Relaxed structures: BaIrGa6

In BaIrGa6, every Ir atom was replaced by Co or Ru. Each began in the structure of BaIrGa6, and the atoms and the lattice relaxed within its symmetry.

BaIrGa6 (P4/mmm), relaxed in PBEsol (VASP):
{"group": "P4/mmm", "cell": {"a": 4.361, "c": 8.255}, "sites": [["Ba", "1a", 0, 0, 0], ["Ga", "2h", 0.5, 0.5, 0.1531], ["Ga", "4i", 0, 0.5, 0.3373], ["Ir", "1b", 0, 0, 0.5]]}

BaIrGa6 (P4/mmm), relaxed in SG4 (VASP):
{"group": "P4/mmm", "cell": {"a": 4.351, "c": 8.264}, "sites": [["Ba", "1a", 0, 0, 0], ["Ga", "2h", 0.5, 0.5, 0.1527], ["Ga", "4i", 0, 0.5, 0.3372], ["Ir", "1b", 0, 0, 0.5]]}

BaCoGa6 (P4/mmm), relaxed in PBEsol (VASP):
{"group": "P4/mmm", "cell": {"a": 4.26, "c": 8.215}, "sites": [["Ba", "1a", 0, 0, 0], ["Co", "1b", 0, 0, 0.5], ["Ga", "2h", 0.5, 0.5, 0.1555], ["Ga", "4i", 0, 0.5, 0.3439]]}

BaCoGa6 (P4/mmm), relaxed in SG4 (VASP):
{"group": "P4/mmm", "cell": {"a": 4.254, "c": 8.218}, "sites": [["Ba", "1a", 0, 0, 0], ["Co", "1b", 0, 0, 0.5], ["Ga", "2h", 0.5, 0.5, 0.1551], ["Ga", "4i", 0, 0.5, 0.3437]]}

BaRuGa6 (P4/mmm), relaxed in PBEsol (VASP):
{"group": "P4/mmm", "cell": {"a": 4.348, "c": 8.29}, "sites": [["Ba", "1a", 0, 0, 0], ["Ga", "2h", 0.5, 0.5, 0.1515], ["Ga", "4i", 0, 0.5, 0.3381], ["Ru", "1b", 0, 0, 0.5]]}

BaRuGa6 (P4/mmm), relaxed in SG4 (VASP):
{"group": "P4/mmm", "cell": {"a": 4.338, "c": 8.299}, "sites": [["Ba", "1a", 0, 0, 0], ["Ga", "2h", 0.5, 0.5, 0.1512], ["Ga", "4i", 0, 0.5, 0.3378], ["Ru", "1b", 0, 0, 0.5]]}
